Relaxed structures: NiAgIn3

Films of NiAgIn3 with (11-20) faces were cut to different thicknesses. Each has the bulk's composition, and bare surfaces. Indices refer to the conventional cell of the ordered crystal (P3m1). The in-plane lattice was held at the bulk's, and all atoms relaxed.

The (11-20) surface of NiAgIn3 (P3m1), 4.6 Å film, relaxed in PBE (VASP):
10
Lattice="5.5453 0 0 0 8.0494 0 0 0 15.3236" pbc="T T F"
In 0.161 1.513 6.281
Ag 4.715 6.679 6.375
In 3.543 3.991 6.526
In 1.93 6.554 6.562
Ni 0.742 4.07 6.888
Ni 0.742 0.046 8.436
In 1.93 2.529 8.762
In 3.543 8.015 8.798
Ag 4.715 2.654 8.948
In 0.161 5.538 9.043

The (11-20) surface of NiAgIn3 (P3m1), 7.0 Å film, relaxed in PBE (VASP):
15
Lattice="5.5453 0 0 0 8.0494 0 0 0 17.6472" pbc="T T F"
In 1.876 6.533 6.148
In 0.395 1.394 6.378
In 3.55 3.963 6.374
Ag 4.659 6.751 6.53
Ni 0.725 4.026 6.708
Ni 0.562 0.158 8.824
Ag 4.679 2.62 8.824
In 1.921 2.76 8.824
In 0.412 5.537 8.824
In 3.288 7.987 8.824
Ni 0.725 4.026 10.939
Ag 4.659 6.751 11.118
In 0.395 1.394 11.269
In 3.55 3.963 11.273
In 1.876 6.533 11.499

The (11-20) surface of NiAgIn3 (P3m1), 9.3 Å film, relaxed in PBE (VASP):
20
Lattice="5.5453 0 0 0 8.0494 0 0 0 19.9707" pbc="T T F"
In 1.885 6.487 6.103
In 3.56 3.861 6.349
In 0.414 1.354 6.422
Ag 4.672 6.712 6.391
Ni 0.734 3.974 6.697
In 3.378 0.022 8.615
In 0.312 5.506 8.741
In 1.915 2.776 8.844
Ag 4.668 2.707 8.941
Ni 0.643 0.139 8.952
Ni 0.643 4.164 11.019
Ag 4.668 6.732 11.03
In 1.915 6.801 11.127
In 0.312 1.481 11.23
In 3.378 4.046 11.356
Ni 0.734 7.999 13.274
In 0.414 5.379 13.549
Ag 4.672 2.687 13.58
In 3.56 7.886 13.622
In 1.885 2.463 13.867
